Relaxed structures: La2CCl

In La2CCl, every C atom was replaced by B, N or O. Each began in the structure of La2CCl, and the atoms and the lattice relaxed within its symmetry.

La2CCl (R-3m), relaxed in r2SCAN (our DFT code):
{"group": "R-3m", "cell": {"a": 3.867, "c": 21.943}, "sites": [["C", "3a", 0, 0, 0], ["Cl", "3b", 0, 0, 0.5], ["La", "6c", 0, 0, 0.2686]]}

La2CCl (R-3m), relaxed in AM05 (VASP):
{"group": "R-3m", "cell": {"a": 3.809, "c": 21.824}, "sites": [["C", "3a", 0, 0, 0], ["Cl", "3b", 0, 0, 0.5], ["La", "6c", 0, 0, 0.2684]]}

La2CCl (R-3m), relaxed in BEEF-vdW (VASP):
{"group": "R-3m", "cell": {"a": 3.873, "c": 22.177}, "sites": [["C", "3a", 0, 0, 0], ["Cl", "3b", 0, 0, 0.5], ["La", "6c", 0, 0, 0.2693]]}

La2CCl (R-3m), relaxed in LAK (VASP):
{"group": "R-3m", "cell": {"a": 3.918, "c": 22.108}, "sites": [["C", "3a", 0, 0, 0], ["Cl", "3b", 0, 0, 0.5], ["La", "6c", 0, 0, 0.269]]}

La2CCl (R-3m), relaxed in HSE03+SOC (our DFT code):
{"group": "R-3m", "cell": {"a": 3.858, "c": 21.952}, "sites": [["C", "3a", 0, 0, 0], ["Cl", "3b", 0, 0, 0.5], ["La", "6c", 0, 0, 0.2689]]}

La2CCl (R-3m), relaxed in HSE06 (our DFT code):
{"group": "R-3m", "cell": {"a": 3.858, "c": 21.935}, "sites": [["C", "3a", 0, 0, 0], ["Cl", "3b", 0, 0, 0.5], ["La", "6c", 0, 0, 0.2689]]}

La2BCl (R-3m), relaxed in PBEsol (our DFT code):
{"group": "R-3m", "cell": {"a": 4.078, "c": 20.308}, "sites": [["B", "3a", 0, 0, 0], ["Cl", "3b", 0, 0, 0.5], ["La", "6c", 0, 0, 0.2618]]}

La2BCl (R-3m), relaxed in AM05 (VASP):
{"group": "R-3m", "cell": {"a": 4.072, "c": 20.66}, "sites": [["B", "3a", 0, 0, 0], ["Cl", "3b", 0, 0, 0.5], ["La", "6c", 0, 0, 0.2632]]}

La2BCl (R-3m), relaxed in LAK (VASP):
{"group": "R-3m", "cell": {"a": 4.16, "c": 21.68}, "sites": [["B", "3a", 0, 0, 0], ["Cl", "3b", 0, 0, 0.5], ["La", "6c", 0, 0, 0.2659]]}

La2BCl (R-3m), relaxed in HSE03+SOC (our DFT code):
{"group": "R-3m", "cell": {"a": 4.109, "c": 21.348}, "sites": [["B", "3a", 0, 0, 0], ["Cl", "3b", 0, 0, 0.5], ["La", "6c", 0, 0, 0.265]]}

La2BCl (R-3m), relaxed in HSE06 (our DFT code):
{"group": "R-3m", "cell": {"a": 4.111, "c": 21.43}, "sites": [["B", "3a", 0, 0, 0], ["Cl", "3b", 0, 0, 0.5], ["La", "6c", 0, 0, 0.2654]]}

La2NCl (R-3m), relaxed in PBEsol (our DFT code):
{"group": "R-3m", "cell": {"a": 3.716, "c": 21.095}, "sites": [["Cl", "3b", 0, 0, 0.5], ["La", "6c", 0, 0, 0.2689], ["N", "3a", 0, 0, 0]]}

La2NCl (R-3m), relaxed in AM05 (VASP):
{"group": "R-3m", "cell": {"a": 3.715, "c": 21.271}, "sites": [["Cl", "3b", 0, 0, 0.5], ["La", "6c", 0, 0, 0.2697], ["N", "3a", 0, 0, 0]]}

La2NCl (R-3m), relaxed in LAK (VASP):
{"group": "R-3m", "cell": {"a": 3.834, "c": 21.657}, "sites": [["Cl", "3b", 0, 0, 0.5], ["La", "6c", 0, 0, 0.2709], ["N", "3a", 0, 0, 0]]}

La2NCl (R-3m), relaxed in HSE03+SOC (our DFT code):
{"group": "R-3m", "cell": {"a": 3.759, "c": 21.411}, "sites": [["Cl", "3b", 0, 0, 0.5], ["La", "6c", 0, 0, 0.2703], ["N", "3a", 0, 0, 0]]}

La2NCl (R-3m), relaxed in HSE06 (our DFT code):
{"group": "R-3m", "cell": {"a": 3.762, "c": 21.364}, "sites": [["Cl", "3b", 0, 0, 0.5], ["La", "6c", 0, 0, 0.2704], ["N", "3a", 0, 0, 0]]}

La2OCl (R-3m), relaxed in PBEsol (our DFT code):
{"group": "R-3m", "cell": {"a": 3.676, "c": 20.48}, "sites": [["Cl", "3b", 0, 0, 0.5], ["La", "6c", 0, 0, 0.2651], ["O", "3a", 0, 0, 0]]}

La2OCl (R-3m), relaxed in AM05 (VASP):
{"group": "R-3m", "cell": {"a": 3.673, "c": 20.635}, "sites": [["Cl", "3b", 0, 0, 0.5], ["La", "6c", 0, 0, 0.2657], ["O", "3a", 0, 0, 0]]}

La2OCl (R-3m), relaxed in BEEF-vdW (VASP):
{"group": "R-3m", "cell": {"a": 3.744, "c": 21.431}, "sites": [["Cl", "3b", 0, 0, 0.5], ["La", "6c", 0, 0, 0.2675], ["O", "3a", 0, 0, 0]]}

La2OCl (R-3m), relaxed in LAK (VASP):
{"group": "R-3m", "cell": {"a": 3.8, "c": 21.52}, "sites": [["Cl", "3b", 0, 0, 0.5], ["La", "6c", 0, 0, 0.2693], ["O", "3a", 0, 0, 0]]}

La2OCl (R-3m), relaxed in HSE03+SOC (our DFT code):
{"group": "R-3m", "cell": {"a": 3.731, "c": 20.881}, "sites": [["Cl", "3b", 0, 0, 0.5], ["La", "6c", 0, 0, 0.2682], ["O", "3a", 0, 0, 0]]}

La2OCl (R-3m), relaxed in HSE06 (our DFT code):
{"group": "R-3m", "cell": {"a": 3.731, "c": 20.85}, "sites": [["Cl", "3b", 0, 0, 0.5], ["La", "6c", 0, 0, 0.2683], ["O", "3a", 0, 0, 0]]}

La2NCl (R-3m), held on the lattice of La2CCl, relaxed in r2SCAN (our DFT code):
{"group": "R-3m", "cell": {"a": 3.867, "c": 21.944}, "sites": [["Cl", "3b", 0, 0, 0.5], ["La", "6c", 0, 0, 0.272], ["N", "3a", 0, 0, 0]]}

La2NCl (R-3m), held on the lattice of La2CCl, relaxed in PBEsol (our DFT code):
{"group": "R-3m", "cell": {"a": 3.812, "c": 21.609}, "sites": [["Cl", "3b", 0, 0, 0.5], ["La", "6c", 0, 0, 0.2708], ["N", "3a", 0, 0, 0]]}

La2NCl (R-3m), held on the lattice of La2CCl, relaxed in AM05 (VASP):
{"group": "R-3m", "cell": {"a": 3.809, "c": 21.824}, "sites": [["Cl", "3b", 0, 0, 0.5], ["La", "6c", 0, 0, 0.2716], ["N", "3a", 0, 0, 0]]}

La2NCl (R-3m), held on the lattice of La2CCl, relaxed in LAK (VASP):
{"group": "R-3m", "cell": {"a": 3.917, "c": 22.113}, "sites": [["Cl", "3b", 0, 0, 0.5], ["La", "6c", 0, 0, 0.2722], ["N", "3a", 0, 0, 0]]}

La2NCl (R-3m), held on the lattice of La2CCl, relaxed in HSE03+SOC (our DFT code):
{"group": "R-3m", "cell": {"a": 3.858, "c": 21.953}, "sites": [["Cl", "3b", 0, 0, 0.5], ["La", "6c", 0, 0, 0.2723], ["N", "3a", 0, 0, 0]]}

La2NCl (R-3m), held on the lattice of La2CCl, relaxed in HSE06 (our DFT code):
{"group": "R-3m", "cell": {"a": 3.858, "c": 21.935}, "sites": [["Cl", "3b", 0, 0, 0.5], ["La", "6c", 0, 0, 0.2725], ["N", "3a", 0, 0, 0]]}
